Relaxed structures: MgSiP2

A uniaxial stress strained MgSiP2 along [110]. Positive strain is tensile. The atoms and the rest of the lattice relaxed, so that the only stress is the imposed one.

MgSiP2 (I-42d), -1.5% uniaxial strain along [110], relaxed in HSE06 (VASP):
{"group": "Fdd2", "cell": {"a": 7.956, "b": 8.078, "c": 10.275}, "sites": [["Mg", "8a", 0, 0, 0.0015], ["P", "16b", 0.0207, 0.2283, 0.6242], ["Si", "8a", 0, 0, 0.5001]]}

MgSiP2 (I-42d), -1.5% uniaxial strain along [110], relaxed in PBEsol (VASP):
{"group": "Fdd2", "cell": {"a": 7.988, "b": 8.109, "c": 10.2}, "sites": [["Mg", "8a", 0, 0, 0.0017], ["P", "16b", 0.0205, 0.2285, 0.6241], ["Si", "8a", 0, 0, 0.5]]}

MgSiP2 (I-42d), -1.5% uniaxial strain along [110], relaxed in r2SCAN (VASP):
{"group": "Fdd2", "cell": {"a": 7.959, "b": 8.079, "c": 10.295}, "sites": [["Mg", "8a", 0, 0, 0.0015], ["P", "16b", 0.0206, 0.2284, 0.6242], ["Si", "8a", 0, 0, 0.5001]]}

MgSiP2 (I-42d), -3% uniaxial strain along [110], relaxed in HSE06 (VASP):
{"group": "Fdd2", "cell": {"a": 7.835, "b": 8.08, "c": 10.379}, "sites": [["Mg", "8a", 0, 0, 0.0031], ["P", "16b", 0.0198, 0.228, 0.6234], ["Si", "8a", 0, 0, 0.5001]]}

MgSiP2 (I-42d), -3% uniaxial strain along [110], relaxed in PBEsol (VASP):
{"group": "Fdd2", "cell": {"a": 7.867, "b": 8.111, "c": 10.313}, "sites": [["Mg", "8a", 0, 0, 0.0035], ["P", "16b", 0.0195, 0.2281, 0.6233], ["Si", "8a", 0, 0, 0.5]]}

MgSiP2 (I-42d), -3% uniaxial strain along [110], relaxed in r2SCAN (VASP):
{"group": "Fdd2", "cell": {"a": 7.837, "b": 8.081, "c": 10.399}, "sites": [["Mg", "8a", 0, 0, 0.0031], ["P", "16b", 0.0196, 0.2282, 0.6234], ["Si", "8a", 0, 0, 0.5001]]}

MgSiP2 (I-42d), -4.5% uniaxial strain along [110], relaxed in HSE06 (VASP):
{"group": "Fdd2", "cell": {"a": 7.714, "b": 8.084, "c": 10.476}, "sites": [["Mg", "8a", 0, 0, 0.0048], ["P", "16b", 0.0188, 0.2277, 0.6226], ["Si", "8a", 0, 0, 0.5001]]}

MgSiP2 (I-42d), -4.5% uniaxial strain along [110], relaxed in PBEsol (VASP):
{"group": "Fdd2", "cell": {"a": 7.745, "b": 8.115, "c": 10.418}, "sites": [["Mg", "8a", 0, 0, 0.0054], ["P", "16b", 0.0184, 0.2278, 0.6224], ["Si", "8a", 0, 0, 0.4998]]}

MgSiP2 (I-42d), -4.5% uniaxial strain along [110], relaxed in r2SCAN (VASP):
{"group": "Fdd2", "cell": {"a": 7.716, "b": 8.084, "c": 10.497}, "sites": [["Mg", "8a", 0, 0, 0.0048], ["P", "16b", 0.0186, 0.2279, 0.6226], ["Si", "8a", 0, 0, 0.5]]}

MgSiP2 (I-42d), -4.5% uniaxial strain along [110], other dimensions held, relaxed in HSE06 (VASP):
{"group": "Fdd2", "cell": {"a": 7.714, "b": 8.077, "c": 10.165}, "sites": [["Mg", "8a", 0, 0, 0.0055], ["P", "16b", 0.0185, 0.228, 0.6223], ["Si", "8a", 0, 0, 0.5]]}

MgSiP2 (I-42d), -4.5% uniaxial strain along [110], other dimensions held, relaxed in PBEsol (VASP):
{"group": "Fdd2", "cell": {"a": 7.745, "b": 8.11, "c": 10.076}, "sites": [["Mg", "8a", 0, 0, 0.0063], ["P", "16b", 0.0179, 0.2281, 0.622], ["Si", "8a", 0, 0, 0.4997]]}

MgSiP2 (I-42d), -4.5% uniaxial strain along [110], other dimensions held, relaxed in r2SCAN (VASP):
{"group": "Fdd2", "cell": {"a": 7.716, "b": 8.08, "c": 10.184}, "sites": [["Mg", "8a", 0, 0, 0.0055], ["P", "16b", 0.0183, 0.2281, 0.6223], ["Si", "8a", 0, 0, 0.4999]]}
